Relaxed structures: Ge

In pure Ge, one Ge atom in 32 (site 2 of 2) was replaced by Ga or In. All runs used one cell of 32 atoms, in which the atoms and the lattice relaxed.

Ga substituting for Ge (site 2 of 2) in Ge (R-3), 1 in 32, relaxed in PBE:
32
Lattice="5.0064 2.8954 7.9835 0.0048 -5.7685 7.9723 4.9747 -2.8826 -7.9681" pbc="T T T"
Ge 4.972 -2.904 -6.251
Ge 4.981 -2.864 -3.68
Ge 3.432 -4.851 -0.551
Ge 7.47 -3.2 -0.556
Ge 4.069 -0.546 -0.552
Ge 4.982 -2.879 -0.249
Ge 3.994 -6.368 1.418
Ge 8.449 -1.987 1.433
Ge 2.492 -0.331 1.429
Ge 5.006 -2.872 2.318
Ge 5.917 -5.208 2.535
Ge 2.516 -2.586 2.549
Ga 6.503 -0.886 2.631
Ge 2.49 -6.127 3.442
Ge 9.027 -3.442 3.42
Ge 3.507 0.89 3.415
Ge 6.524 -6.651 4.532
Ge 0.97 -2.298 4.536
Ge 7.507 0.293 4.587
Ge 3.486 -4.873 5.411
Ge 7.482 -3.175 5.418
Ge 4.062 -0.539 5.428
Ge 4.995 -2.863 5.662
Ge 7.473 -5.421 6.543
Ge 1.52 -3.772 6.528
Ge 5.986 0.615 6.571
Ge 4.994 -2.896 8.219
Ge 2.514 -2.567 8.527
Ge 5.995 -5.177 8.593
Ge 6.457 -0.869 8.561
Ge 5.015 -2.875 11.689
Ge 4.987 -2.862 14.251

In substituting for Ge (site 2 of 2) in Ge (R-3), 1 in 32, relaxed in PBE:
32
Lattice="5.0319 2.9459 8.0565 -0.0265 -5.7973 8.0387 4.9611 -2.8745 -8.0376" pbc="T T T"
Ge 4.924 -2.883 -6.238
Ge 5.044 -2.843 -3.666
Ge 7.417 -3.18 -0.554
Ge 3.283 -4.804 -0.518
Ge 4.072 -0.489 -0.526
Ge 4.905 -2.862 -0.256
Ge 8.866 -2.178 1.292
Ge 3.888 -6.392 1.414
Ge 2.478 -0.291 1.453
Ge 4.951 -2.983 2.294
Ge 5.867 -5.295 2.501
Ge 2.495 -2.563 2.56
In 6.582 -0.928 2.717
Ge 3.565 0.904 3.437
Ge 2.466 -6.105 3.489
Ge 8.969 -3.396 3.514
Ge 6.539 -6.649 4.534
Ge 0.95 -2.319 4.558
Ge 7.636 0.443 4.726
Ge 3.456 -4.859 5.471
Ge 7.434 -3.121 5.511
Ge 4.063 -0.49 5.498
Ge 4.951 -2.83 5.701
Ge 7.453 -5.398 6.54
Ge 1.477 -3.769 6.57
Ge 6.004 0.68 6.613
Ge 4.98 -2.888 8.256
Ge 6.026 -5.155 8.592
Ge 2.492 -2.58 8.573
Ge 6.25 -0.72 8.711
Ge 5.004 -2.846 11.793
Ge 4.978 -2.824 14.36
